Relaxed structures: NaIrS2

In NaIrS2, every Na atom was replaced by Li, K, Rb or Ag. Each began in the structure of NaIrS2, and the atoms and the lattice relaxed within its symmetry.

NaIrS2 (P-3m1), relaxed in HSE06 (our DFT code):
{"group": "P-3m1", "cell": {"a": 3.625, "c": 6.293}, "sites": [["Ir", "1b", 0, 0, 0.5], ["Na", "1a", 0, 0, 0], ["S", "2d", "1/3", "2/3", 0.3161]]}

NaIrS2 (P-3m1), relaxed in PBEsol (VASP):
{"group": "P-3m1", "cell": {"a": 3.635, "c": 6.229}, "sites": [["Ir", "1b", 0, 0, 0.5], ["Na", "1a", 0, 0, 0], ["S", "2d", "1/3", "2/3", 0.3176]]}

NaIrS2 (P-3m1), relaxed in LDA (our DFT code):
{"group": "P-3m1", "cell": {"a": 3.608, "c": 6.116}, "sites": [["Ir", "1b", 0, 0, 0.5], ["Na", "1a", 0, 0, 0], ["S", "2d", "1/3", "2/3", 0.3152]]}

NaIrS2 (P-3m1), relaxed in TM (VASP):
{"group": "P-3m1", "cell": {"a": 3.626, "c": 6.206}, "sites": [["Ir", "1b", 0, 0, 0.5], ["Na", "1a", 0, 0, 0], ["S", "2d", "1/3", "2/3", 0.3119]]}

NaIrS2 (P-3m1), relaxed in r2SCAN+D3(BJ) (our DFT code):
{"group": "P-3m1", "cell": {"a": 3.622, "c": 6.188}, "sites": [["Ir", "1b", 0, 0, 0.5], ["Na", "1a", 0, 0, 0], ["S", "2d", "1/3", "2/3", 0.3111]]}

NaIrS2 (P-3m1), relaxed in HISS (our DFT code):
{"group": "P-3m1", "cell": {"a": 3.607, "c": 6.312}, "sites": [["Ir", "1b", 0, 0, 0.5], ["Na", "1a", 0, 0, 0], ["S", "2d", "1/3", "2/3", 0.3152]]}

NaIrS2 (P-3m1), relaxed in vdW-DF-cx (SIESTA):
{"group": "P-3m1", "cell": {"a": 3.637, "c": 6.306}, "sites": [["Ir", "1b", 0, 0, 0.5], ["Na", "1a", 0, 0, 0], ["S", "2d", "1/3", "2/3", 0.3146]]}

LiIrS2 (P-3m1), relaxed in HSE06 (our DFT code):
{"group": "P-3m1", "cell": {"a": 3.598, "c": 5.623}, "sites": [["Ir", "1b", 0, 0, 0.5], ["Li", "1a", 0, 0, 0], ["S", "2d", "1/3", "2/3", 0.2914]]}

LiIrS2 (P-3m1), relaxed in PBEsol (VASP):
{"group": "P-3m1", "cell": {"a": 3.613, "c": 5.508}, "sites": [["Ir", "1b", 0, 0, 0.5], ["Li", "1a", 0, 0, 0], ["S", "2d", "1/3", "2/3", 0.2908]]}

LiIrS2 (P-3m1), relaxed in LDA (our DFT code):
{"group": "P-3m1", "cell": {"a": 3.59, "c": 5.406}, "sites": [["Ir", "1b", 0, 0, 0.5], ["Li", "1a", 0, 0, 0], ["S", "2d", "1/3", "2/3", 0.2882]]}

LiIrS2 (P-3m1), relaxed in TM (VASP):
{"group": "P-3m1", "cell": {"a": 3.597, "c": 5.53}, "sites": [["Ir", "1b", 0, 0, 0.5], ["Li", "1a", 0, 0, 0], ["S", "2d", "1/3", "2/3", 0.2855]]}

LiIrS2 (P-3m1), relaxed in r2SCAN+D3(BJ) (our DFT code):
{"group": "P-3m1", "cell": {"a": 3.598, "c": 5.524}, "sites": [["Ir", "1b", 0, 0, 0.5], ["Li", "1a", 0, 0, 0], ["S", "2d", "1/3", "2/3", 0.286]]}

LiIrS2 (P-3m1), relaxed in HISS (our DFT code):
{"group": "P-3m1", "cell": {"a": 3.579, "c": 5.663}, "sites": [["Ir", "1b", 0, 0, 0.5], ["Li", "1a", 0, 0, 0], ["S", "2d", "1/3", "2/3", 0.2913]]}

KIrS2 (P-3m1), relaxed in HSE06 (our DFT code):
{"group": "P-3m1", "cell": {"a": 3.672, "c": 6.93}, "sites": [["Ir", "1b", 0, 0, 0.5], ["K", "1a", 0, 0, 0], ["S", "2d", "1/3", "2/3", 0.337]]}

KIrS2 (P-3m1), relaxed in PBEsol (VASP):
{"group": "P-3m1", "cell": {"a": 3.677, "c": 6.825}, "sites": [["Ir", "1b", 0, 0, 0.5], ["K", "1a", 0, 0, 0], ["S", "2d", "1/3", "2/3", 0.3374]]}

KIrS2 (P-3m1), relaxed in LDA (our DFT code):
{"group": "P-3m1", "cell": {"a": 3.647, "c": 6.714}, "sites": [["Ir", "1b", 0, 0, 0.5], ["K", "1a", 0, 0, 0], ["S", "2d", "1/3", "2/3", 0.3354]]}

KIrS2 (P-3m1), relaxed in TM (VASP):
{"group": "P-3m1", "cell": {"a": 3.67, "c": 6.878}, "sites": [["Ir", "1b", 0, 0, 0.5], ["K", "1a", 0, 0, 0], ["S", "2d", "1/3", "2/3", 0.3346]]}

KIrS2 (P-3m1), relaxed in r2SCAN+D3(BJ) (our DFT code):
{"group": "P-3m1", "cell": {"a": 3.666, "c": 6.865}, "sites": [["Ir", "1b", 0, 0, 0.5], ["K", "1a", 0, 0, 0], ["S", "2d", "1/3", "2/3", 0.3336]]}

KIrS2 (P-3m1), relaxed in HISS (our DFT code):
{"group": "P-3m1", "cell": {"a": 3.653, "c": 6.938}, "sites": [["Ir", "1b", 0, 0, 0.5], ["K", "1a", 0, 0, 0], ["S", "2d", "1/3", "2/3", 0.3357]]}

RbIrS2 (P-3m1), relaxed in PBEsol (VASP):
{"group": "P-3m1", "cell": {"a": 3.696, "c": 7.096}, "sites": [["Ir", "1b", 0, 0, 0.5], ["Rb", "1a", 0, 0, 0], ["S", "2d", "1/3", "2/3", 0.3453]]}

RbIrS2 (P-3m1), relaxed in LDA (our DFT code):
{"group": "P-3m1", "cell": {"a": 3.665, "c": 7.005}, "sites": [["Ir", "1b", 0, 0, 0.5], ["Rb", "1a", 0, 0, 0], ["S", "2d", "1/3", "2/3", 0.3439]]}

RbIrS2 (P-3m1), relaxed in TM (VASP):
{"group": "P-3m1", "cell": {"a": 3.69, "c": 7.175}, "sites": [["Ir", "1b", 0, 0, 0.5], ["Rb", "1a", 0, 0, 0], ["S", "2d", "1/3", "2/3", 0.3432]]}

RbIrS2 (P-3m1), relaxed in r2SCAN+D3(BJ) (our DFT code):
{"group": "P-3m1", "cell": {"a": 3.685, "c": 7.176}, "sites": [["Ir", "1b", 0, 0, 0.5], ["Rb", "1a", 0, 0, 0], ["S", "2d", "1/3", "2/3", 0.3424]]}

RbIrS2 (P-3m1), relaxed in HISS (our DFT code):
{"group": "P-3m1", "cell": {"a": 3.673, "c": 7.216}, "sites": [["Ir", "1b", 0, 0, 0.5], ["Rb", "1a", 0, 0, 0], ["S", "2d", "1/3", "2/3", 0.3436]]}

AgIrS2 (P-3m1), unstable to distortion according to a learned potential, relaxed in HSE06 (our DFT code):
{"group": "P-3m1", "cell": {"a": 3.615, "c": 6.208}, "sites": [["Ag", "1a", 0, 0, 0], ["Ir", "1b", 0, 0, 0.5], ["S", "2d", "1/3", "2/3", 0.3129]]}

AgIrS2 (P-3m1), unstable to distortion according to a learned potential, relaxed in PBEsol (VASP):
{"group": "P-3m1", "cell": {"a": 3.658, "c": 5.851}, "sites": [["Ag", "1a", 0, 0, 0], ["Ir", "1b", 0, 0, 0.5], ["S", "2d", "1/3", "2/3", 0.3073]]}

AgIrS2 (P-3m1), unstable to distortion according to a learned potential, relaxed in LDA (our DFT code) (doubtful: it relaxed to a cell whose proportions differ from the given one's by over 8%):
{"group": "P-3m1", "cell": {"a": 3.639, "c": 5.751}, "sites": [["Ag", "1a", 0, 0, 0], ["Ir", "1b", 0, 0, 0.5], ["S", "2d", "1/3", "2/3", 0.3054]]}

AgIrS2 (P-3m1), unstable to distortion according to a learned potential, relaxed in TM (VASP):
{"group": "P-3m1", "cell": {"a": 3.633, "c": 6.002}, "sites": [["Ag", "1a", 0, 0, 0], ["Ir", "1b", 0, 0, 0.5], ["S", "2d", "1/3", "2/3", 0.3067]]}

AgIrS2 (P-3m1), unstable to distortion according to a learned potential, relaxed in r2SCAN+D3(BJ) (our DFT code):
{"group": "P-3m1", "cell": {"a": 3.62, "c": 6.063}, "sites": [["Ag", "1a", 0, 0, 0], ["Ir", "1b", 0, 0, 0.5], ["S", "2d", "1/3", "2/3", 0.307]]}

AgIrS2 (P-3m1), unstable to distortion according to a learned potential, relaxed in HISS (our DFT code):
{"group": "P-3m1", "cell": {"a": 3.592, "c": 6.27}, "sites": [["Ag", "1a", 0, 0, 0], ["Ir", "1b", 0, 0, 0.5], ["S", "2d", "1/3", "2/3", 0.3126]]}

AgIrS2 (P-3m1), unstable to distortion according to a learned potential, relaxed in vdW-DF-cx (SIESTA):
{"group": "P-3m1", "cell": {"a": 3.628, "c": 6.09}, "sites": [["Ag", "1a", 0, 0, 0], ["Ir", "1b", 0, 0, 0.5], ["S", "2d", "1/3", "2/3", 0.3069]]}

AgIrS2 (P-3m1), held on the lattice of NaIrS2, relaxed in HSE06 (our DFT code):
{"group": "P-3m1", "cell": {"a": 3.625, "c": 6.292}, "sites": [["Ag", "1a", 0, 0, 0], ["Ir", "1b", 0, 0, 0.5], ["S", "2d", "1/3", "2/3", 0.3152]]}

AgIrS2 (P-3m1), held on the lattice of NaIrS2, relaxed in PBEsol (VASP):
{"group": "P-3m1", "cell": {"a": 3.635, "c": 6.229}, "sites": [["Ag", "1a", 0, 0, 0], ["Ir", "1b", 0, 0, 0.5], ["S", "2d", "1/3", "2/3", 0.3136]]}

AgIrS2 (P-3m1), held on the lattice of NaIrS2, relaxed in LDA (our DFT code):
{"group": "P-3m1", "cell": {"a": 3.608, "c": 6.117}, "sites": [["Ag", "1a", 0, 0, 0], ["Ir", "1b", 0, 0, 0.5], ["S", "2d", "1/3", "2/3", 0.3107]]}

AgIrS2 (P-3m1), held on the lattice of NaIrS2, relaxed in TM (VASP):
{"group": "P-3m1", "cell": {"a": 3.626, "c": 6.206}, "sites": [["Ag", "1a", 0, 0, 0], ["Ir", "1b", 0, 0, 0.5], ["S", "2d", "1/3", "2/3", 0.3102]]}

AgIrS2 (P-3m1), held on the lattice of NaIrS2, relaxed in r2SCAN+D3(BJ) (our DFT code):
{"group": "P-3m1", "cell": {"a": 3.622, "c": 6.188}, "sites": [["Ag", "1a", 0, 0, 0], ["Ir", "1b", 0, 0, 0.5], ["S", "2d", "1/3", "2/3", 0.3095]]}

AgIrS2 (P-3m1), held on the lattice of NaIrS2, relaxed in HISS (our DFT code):
{"group": "P-3m1", "cell": {"a": 3.607, "c": 6.312}, "sites": [["Ag", "1a", 0, 0, 0], ["Ir", "1b", 0, 0, 0.5], ["S", "2d", "1/3", "2/3", 0.3143]]}
